Relaxed structures: Zn2SSe

One point defect at a time was put into Zn2SSe: S vacancy; Zn interstitial. The perfect cell has 36 atoms. Its lattice was held, and the atoms relaxed.

A neutral S vacancy in Zn2SSe (P3m1), 36-atom cell, relaxed in PBEsol:
{"group": "R3m", "cell": {"a": 11.634, "c": 19.125}, "sites": [["S", "3a", 0, 0, 0.0964], ["S", "3a", 0, 0, 0.433], ["S", "18c", 0.0015, 0.3338, 0.0983], ["Se", "9b", 0.1043, 0.2085, 0.9247], ["Se", "9b", 0.1103, 0.2205, 0.6034], ["Se", "9b", 0.1106, 0.2212, 0.2662], ["Zn", "3a", 0, 0, 0.2178], ["Zn", "3a", 0, 0, 0.5542], ["Zn", "3a", 0, 0, 0.8443], ["Zn", "9b", 0.1093, 0.2185, 0.7324], ["Zn", "9b", 0.1097, 0.2195, 0.0544], ["Zn", "9b", 0.1108, 0.2215, 0.394], ["Zn", "18c", 0.0004, 0.3342, 0.5543]]}
